Relaxed structures: Sb4Se3Te3

In a sheet of Sb4Se3Te3, one Se atom in 6 (site 3 of 3) was replaced by P or Bi. All runs used one cell of 20 atoms, in which the atoms and the in-plane lattice relaxed.

A sheet of Sb4Se3Te3, relaxed in r2SCAN (VASP):
20
Lattice="4.1653 7.21 0 -8.3306 0 0 0 0 20.1124" pbc="T T F"
Te -4.165 2.386 6.462
Te 0 2.386 6.462
Se -2.083 6.021 6.746
Se 2.083 6.021 6.746
Sb -6.248 1.154 8.173
Sb -2.083 1.154 8.173
Sb -4.165 4.846 8.262
Sb 0 4.846 8.262
Se -2.083 3.627 10.035
Se 2.083 3.627 10.035
Se -4.165 7.192 10.05
Se 0 7.192 10.05
Sb -2.083 6.001 11.84
Sb 2.083 6.001 11.84
Sb -4.165 2.413 11.876
Sb 0 2.413 11.876
Te -6.248 1.211 13.613
Te -2.083 1.211 13.613
Te -4.165 4.803 13.611
Te 0 4.803 13.611

A sheet of Sb4Se3Te3, relaxed in LDA (CP2K):
20
Lattice="4.1032 7.1002 0 -8.2065 0 0 0 0 20.1124" pbc="T T F"
Te -4.103 2.355 6.506
Te 0 2.355 6.506
Se -2.052 5.925 6.762
Se 2.052 5.925 6.762
Sb -6.155 1.144 8.242
Sb -2.052 1.144 8.242
Sb -4.103 4.767 8.265
Sb 0 4.767 8.265
Se -2.052 3.555 10.031
Se 2.052 3.555 10.031
Se -4.103 7.097 10.055
Se 0 7.097 10.055
Sb -4.103 2.373 11.818
Sb 0 2.373 11.818
Sb -2.052 5.913 11.826
Sb 2.052 5.913 11.826
Te -6.155 1.194 13.578
Te -2.052 1.194 13.578
Te -4.103 4.728 13.585
Te 0 4.728 13.585

P substituting for Se (site 3 of 3) in a sheet of Sb4Se3Te3, 1 in 6, relaxed in r2SCAN (VASP):
20
Lattice="4.1254 7.1477 0 -8.2508 0 0 0 0 20.1124" pbc="T T F"
Te -4.154 2.351 6.433
Te 0.028 2.351 6.433
Se -2.063 6.008 6.705
P 2.063 5.968 6.759
Sb -2.063 1.065 8.105
Sb -4.236 4.853 8.129
Sb 0.11 4.853 8.129
Sb -6.188 1.133 8.214
Se -4.123 0 10.049
Se -0.002 0 10.049
Se 2.063 3.586 10.044
Se -2.063 3.565 10.191
Sb -4.101 2.396 11.835
Sb -0.024 2.396 11.835
Sb -2.063 5.943 11.891
Sb 2.063 5.949 11.936
Te -2.063 1.226 13.641
Te -6.188 1.2 13.653
Te -4.116 4.743 13.653
Te -0.009 4.743 13.653

P substituting for Se (site 3 of 3) in a sheet of Sb4Se3Te3, 1 in 6, relaxed in PBE (VASP):
20
Lattice="4.1464 7.1894 0 -8.2927 0 0 0 0 20.1124" pbc="T T F"
Te -4.178 2.366 6.419
Te 0.032 2.366 6.419
Se -2.073 6.043 6.682
P 2.073 6.002 6.734
Sb -2.073 1.064 8.1
Sb -4.253 4.881 8.118
Sb 0.107 4.881 8.118
Sb -6.22 1.145 8.217
Se 2.073 3.605 10.046
Se -4.141 0 10.055
Se -0.005 0 10.055
Se -2.073 3.592 10.165
Sb -4.122 2.412 11.846
Sb -0.025 2.412 11.846
Sb -2.073 5.972 11.89
Sb 2.073 5.983 11.944
Te -6.22 1.208 13.665
Te -2.073 1.229 13.665
Te -4.135 4.772 13.676
Te -0.012 4.772 13.676

P substituting for Se (site 3 of 3) in a sheet of Sb4Se3Te3, 1 in 6, relaxed in LDA (CP2K):
20
Lattice="4.0641 7.0453 0 -8.1282 0 0 0 0 20.1124" pbc="T T F"
Te -4.092 2.318 6.48
Te 0.028 2.318 6.48
Se -2.032 5.921 6.733
P 2.032 5.884 6.788
Sb -2.032 1.051 8.159
Sb -4.152 4.775 8.156
Sb 0.088 4.775 8.156
Sb -6.096 1.131 8.279
Se 2.032 3.529 10.047
Se -2.032 3.523 10.12
Se 0.006 7.044 10.061
Se 4.058 7.044 10.061
Sb -4.044 2.363 11.799
Sb -0.02 2.363 11.799
Sb -2.032 5.852 11.845
Sb 2.032 5.865 11.911
Te -6.096 1.187 13.602
Te -2.032 1.207 13.612
Te -4.05 4.674 13.625
Te -0.014 4.674 13.625

Bi substituting for Se (site 3 of 3) in a sheet of Sb4Se3Te3, 1 in 6, spin-polarized, relaxed in r2SCAN (VASP):
20
Lattice="4.179 7.2279 0 -8.358 0 0 0 0 20.1124" pbc="T T F"
Bi 2.089 6.067 6.358
Te -4.167 2.415 6.514
Te -0.012 2.415 6.514
Se -2.089 6.021 6.772
Sb -2.089 1.208 8.199
Sb -4.19 4.882 8.178
Sb 0.011 4.882 8.178
Sb -6.268 1.184 8.289
Se -6.268 3.604 10.03
Se 0.007 7.215 10.045
Se 4.172 7.215 10.045
Se -2.09 3.61 10.231
Sb -4.173 2.397 11.845
Sb -0.006 2.397 11.845
Sb -2.089 6.017 11.908
Sb 2.089 6.004 11.883
Te -2.089 1.191 13.603
Te -4.181 4.789 13.615
Te 0.002 4.789 13.615
Te -6.268 1.204 13.667

Bi substituting for Se (site 3 of 3) in a sheet of Sb4Se3Te3, 1 in 6, spin-polarized, relaxed in PBE (VASP):
20
Lattice="4.2075 7.2762 0 -8.415 0 0 0 0 20.1124" pbc="T T F"
Bi 2.104 6.085 6.343
Te -4.189 2.422 6.507
Te -0.018 2.422 6.507
Se -2.104 6.055 6.763
Sb -6.311 1.167 8.237
Sb -2.104 1.185 8.211
Sb -4.225 4.899 8.204
Sb 0.018 4.899 8.204
Se 2.104 3.665 10.016
Se 0.012 7.257 10.044
Se 4.195 7.257 10.044
Se -2.104 3.642 10.216
Sb -4.204 2.427 11.865
Sb -0.003 2.427 11.865
Sb -2.104 6.059 11.908
Sb 2.104 6.055 11.855
Te -2.104 1.221 13.612
Te -4.218 4.836 13.625
Te 0.01 4.836 13.625
Te -6.311 1.224 13.684

Bi substituting for Se (site 3 of 3) in a sheet of Sb4Se3Te3, 1 in 6, spin-polarized, relaxed in LDA (CP2K) (doubtful):
20
Lattice="4.1175 7.1201 0 -8.235 0 0 0 0 20.1124" pbc="T T F"
Bi 2.059 5.952 6.413
Te -4.102 2.369 6.554
Te -0.015 2.369 6.554
Se -2.059 5.924 6.808
Sb -2.059 1.155 8.237
Sb -4.138 4.787 8.221
Sb 0.02 4.787 8.221
Sb -6.176 1.139 8.307
Se 2.059 3.578 10.04
Se 0.005 7.112 10.063
Se 4.113 7.112 10.063
Se -2.059 3.558 10.176
Sb -4.117 2.375 11.8
Sb 0 2.375 11.8
Sb -2.059 5.924 11.856
Sb 2.059 5.932 11.867
Te -6.176 1.194 13.611
Te -2.059 1.235 13.575
Te -4.116 4.722 13.585
Te -0.002 4.722 13.585
